Relaxed structures: BiSb

Films of BiSb with (010) faces were cut to different thicknesses. Each has the bulk's composition, and bare surfaces. Indices refer to the conventional cell of the ordered crystal (P21/m). On the hexagonal axes of the simpler crystal in which Sb and Bi aren't told apart, (010) is of the type {11-20}. The in-plane lattice was held at the bulk's, and all atoms relaxed.

The (010) surface of BiSb (P21/m), 4.5 Å film, relaxed in PBE (Quantum ESPRESSO):
4
Lattice="6.5349 0.0125 0 -0.3968 4.7473 0 0 0 15.238" pbc="T T F"
Bi -0.167 3.553 6.649
Sb 2.847 3.572 6.752
Sb 3.291 1.188 8.486
Bi 6.305 1.207 8.589

The (010) surface of BiSb (P21/m), 6.7 Å film, relaxed in PBE (Quantum ESPRESSO):
6
Lattice="6.5349 0.0125 0 -0.3968 4.7473 0 0 0 17.476" pbc="T T F"
Bi -0.037 3.479 6.529
Sb 2.733 3.675 6.789
Bi 6.329 1.144 8.738
Sb 3.249 1.292 8.738
Sb 2.733 3.675 10.687
Bi -0.037 3.479 10.947

The (010) surface of BiSb (P21/m), 9.0 Å film, relaxed in PBE (Quantum ESPRESSO):
8
Lattice="6.5349 0.0125 0 -0.3968 4.7473 0 0 0 19.714" pbc="T T F"
Bi -0.117 3.456 6.481
Sb 2.872 3.382 6.745
Sb 3.333 0.924 8.513
Bi 6.356 1.086 8.453
Sb 2.805 3.836 11.201
Bi -0.218 3.674 11.262
Sb 3.266 1.378 12.969
Bi 6.256 1.304 13.233

The (010) surface of BiSb (P21/m), 11.2 Å film, relaxed in PBE (Quantum ESPRESSO):
10
Lattice="6.5349 0.0125 0 -0.3968 4.7473 0 0 0 21.952" pbc="T T F"
Bi -0.069 3.501 6.495
Sb 2.776 3.69 6.826
Bi 6.351 1.059 8.596
Sb 3.305 1.156 8.733
Bi -0.158 3.581 10.976
Sb 2.681 3.872 10.976
Sb 3.305 1.156 13.22
Bi 6.351 1.059 13.356
Sb 2.776 3.69 15.126
Bi -0.069 3.501 15.457
